Relaxed structures: Zr6CN5

One point defect at a time was put into Zr6CN5: N vacancy (site 2 of 3); Zr vacancy (site 2 of 3); C interstitial. The perfect cell has 36 atoms. Its lattice was held, and the atoms relaxed.

A neutral N vacancy (site 2 of 3) in Zr6CN5 (P-3m1), 36-atom cell, relaxed in r2SCAN (VASP):
{"group": "P31m", "cell": {"a": 5.651, "c": 15.945}, "sites": [["C", "3c", 0, 0.668, 0.0002], ["N", "1a", 0, 0, 0.1705], ["N", "2b", "1/3", "2/3", 0.1701], ["N", "2b", "1/3", "2/3", 0.6656], ["N", "3c", 0, 0.3312, 0.3343], ["N", "3c", 0, 0.3323, 0.8304], ["N", "3c", 0, 0.6685, 0.4992], ["Zr", "1a", 0, 0, 0.4185], ["Zr", "1a", 0, 0, 0.9156], ["Zr", "2b", "1/3", "2/3", 0.4171], ["Zr", "2b", "1/3", "2/3", 0.917], ["Zr", "3c", 0, 0.3331, 0.0835], ["Zr", "3c", 0, 0.3451, 0.5815], ["Zr", "3c", 0, 0.6535, 0.7491], ["Zr", "3c", 0, 0.6666, 0.2518]]}

A neutral N vacancy (site 2 of 3) in Zr6CN5 (P-3m1), 36-atom cell, relaxed in PBEsol (Quantum ESPRESSO):
{"group": "P31m", "cell": {"a": 5.605, "c": 15.812}, "sites": [["C", "3c", 0, 0.3321, 0.9998], ["N", "1a", 0, 0, 0.83], ["N", "2b", "1/3", "2/3", 0.3345], ["N", "2b", "1/3", "2/3", 0.8303], ["N", "3c", 0, 0.3311, 0.5004], ["N", "3c", 0, 0.6679, 0.1696], ["N", "3c", 0, 0.6688, 0.6657], ["Zr", "1a", 0, 0, 0.085], ["Zr", "1a", 0, 0, 0.5814], ["Zr", "2b", "1/3", "2/3", 0.0831], ["Zr", "2b", "1/3", "2/3", 0.5833], ["Zr", "3c", 0, 0.3332, 0.7483], ["Zr", "3c", 0, 0.3481, 0.2504], ["Zr", "3c", 0, 0.6531, 0.4189], ["Zr", "3c", 0, 0.667, 0.916]]}

A neutral Zr vacancy (site 2 of 3) in Zr6CN5 (P-3m1), 36-atom cell, relaxed in r2SCAN (VASP):
{"group": "P31m", "cell": {"a": 5.651, "c": 15.945}, "sites": [["C", "1a", 0, 0, 0.9995], ["C", "2b", "1/3", "2/3", 0.999], ["N", "1a", 0, 0, 0.5009], ["N", "2b", "1/3", "2/3", 0.5022], ["N", "3c", 0, 0.3329, 0.1704], ["N", "3c", 0, 0.3524, 0.662], ["N", "3c", 0, 0.643, 0.8314], ["N", "3c", 0, 0.6667, 0.3341], ["Zr", "1a", 0, 0, 0.2517], ["Zr", "2b", "1/3", "2/3", 0.2527], ["Zr", "2b", "1/3", "2/3", 0.7499], ["Zr", "3c", 0, 0.3273, 0.9148], ["Zr", "3c", 0, 0.3309, 0.4178], ["Zr", "3c", 0, 0.6658, 0.0827], ["Zr", "3c", 0, 0.6761, 0.5845]]}

A neutral Zr vacancy (site 2 of 3) in Zr6CN5 (P-3m1), 36-atom cell, relaxed in PBEsol (Quantum ESPRESSO):
{"group": "P31m", "cell": {"a": 5.605, "c": 15.812}, "sites": [["C", "1a", 0, 0, 0.0005], ["C", "2b", "1/3", "2/3", 0.001], ["N", "1a", 0, 0, 0.4995], ["N", "2b", "1/3", "2/3", 0.4979], ["N", "3c", 0, 0.3333, 0.6656], ["N", "3c", 0, 0.3539, 0.1684], ["N", "3c", 0, 0.6501, 0.3375], ["N", "3c", 0, 0.6671, 0.8301], ["Zr", "1a", 0, 0, 0.7481], ["Zr", "2b", "1/3", "2/3", 0.2505], ["Zr", "2b", "1/3", "2/3", 0.7474], ["Zr", "3c", 0, 0.3242, 0.4155], ["Zr", "3c", 0, 0.3342, 0.9168], ["Zr", "3c", 0, 0.6683, 0.5822], ["Zr", "3c", 0, 0.6727, 0.0857]]}

A neutral C interstitial in Zr6CN5 (P-3m1), 36-atom cell, relaxed in r2SCAN (VASP):
{"group": "C2/m", "cell": {"a": 5.651, "b": 9.787, "c": 15.945, "beta": 90.0}, "sites": [["C", "4g", 0, 0.3275, 0], ["C", "4i", 0.0887, 0, 0.026], ["N", "2c", 0, 0, 0.5], ["N", "4h", 0, 0.3337, 0.5], ["N", "4i", 0.1509, 0.5, 0.6635], ["N", "4i", 0.2007, 0.5, 0.1754], ["N", "8j", 0.1538, 0.1663, 0.6635], ["N", "8j", 0.1906, 0.1715, 0.1753], ["Zr", "4i", 0.0187, 0, 0.2561], ["Zr", "4i", 0.1209, 0.5, 0.9053], ["Zr", "4i", 0.1741, 0.5, 0.4185], ["Zr", "8j", 0.0222, 0.3315, 0.2559], ["Zr", "8j", 0.1494, 0.1671, 0.917], ["Zr", "8j", 0.1733, 0.1673, 0.4174]]}

A neutral C interstitial in Zr6CN5 (P-3m1), 36-atom cell, relaxed in PBEsol (Quantum ESPRESSO):
{"group": "C2/m", "cell": {"a": 5.605, "b": 9.709, "c": 15.812, "beta": 90.0}, "sites": [["C", "4h", 0, 0.1713, 0.5], ["C", "4i", 0.0902, 0.5, 0.5255], ["N", "2b", 0, 0.5, 0], ["N", "4g", 0, 0.1665, 0], ["N", "4i", 0.1513, 0, 0.1634], ["N", "4i", 0.2029, 0, 0.6755], ["N", "8j", 0.1534, 0.3338, 0.1634], ["N", "8j", 0.1903, 0.3293, 0.6748], ["Zr", "4i", 0.0199, 0.5, 0.7556], ["Zr", "4i", 0.1179, 0, 0.4044], ["Zr", "4i", 0.1739, 0, 0.9186], ["Zr", "8j", 0.0214, 0.1681, 0.7558], ["Zr", "8j", 0.1491, 0.3318, 0.4158], ["Zr", "8j", 0.1736, 0.333, 0.9178]]}
